Relaxed structures: HfTiSi2

A uniaxial stress strained HfTiSi2 along [100]. Positive strain is tensile. Indices refer to the conventional cell of the ordered crystal (Pmc21). The atoms and the rest of the lattice relaxed, so that the only stress is the imposed one.

HfTiSi2 (Pmc21), -2.4% uniaxial strain along [100], relaxed in PBEsol (GPAW):
{"group": "Pmc2_1", "cell": {"a": 3.608, "b": 5.125, "c": 6.761}, "sites": [["Hf", "2a", 0, 0.1236, 0.6748], ["Si", "2a", 0, 0.397, 0.0445], ["Si", "2b", 0.5, 0.1124, 0.9564], ["Ti", "2b", 0.5, 0.3729, 0.3243]]}

HfTiSi2 (Pmc21), -1.2% uniaxial strain along [100], relaxed in PBEsol (GPAW):
{"group": "Pmc2_1", "cell": {"a": 3.652, "b": 5.115, "c": 6.721}, "sites": [["Hf", "2a", 0, 0.1222, 0.675], ["Si", "2a", 0, 0.3971, 0.0442], ["Si", "2b", 0.5, 0.1128, 0.9568], ["Ti", "2b", 0.5, 0.374, 0.324]]}

HfTiSi2 (Pmc21), +1.2% uniaxial strain along [100], relaxed in PBEsol (GPAW):
{"group": "Pmc2_1", "cell": {"a": 3.741, "b": 5.099, "c": 6.646}, "sites": [["Hf", "2a", 0, 0.1198, 0.6753], ["Si", "2a", 0, 0.3974, 0.0437], ["Si", "2b", 0.5, 0.1136, 0.9573], ["Ti", "2b", 0.5, 0.376, 0.3238]]}

HfTiSi2 (Pmc21), +2.4% uniaxial strain along [100], relaxed in PBEsol (GPAW):
{"group": "Pmc2_1", "cell": {"a": 3.785, "b": 5.093, "c": 6.612}, "sites": [["Hf", "2a", 0, 0.1186, 0.6753], ["Si", "2a", 0, 0.3975, 0.0435], ["Si", "2b", 0.5, 0.1138, 0.9575], ["Ti", "2b", 0.5, 0.3769, 0.3237]]}

HfTiSi2 (Pmc21), +2.4% uniaxial strain along [100], other dimensions held, relaxed in PBEsol (GPAW):
{"group": "Pmc2_1", "cell": {"a": 3.785, "b": 5.107, "c": 6.683}, "sites": [["Hf", "2a", 0, 0.1188, 0.6761], ["Si", "2a", 0, 0.3977, 0.0433], ["Si", "2b", 0.5, 0.1131, 0.9575], ["Ti", "2b", 0.5, 0.3767, 0.3231]]}
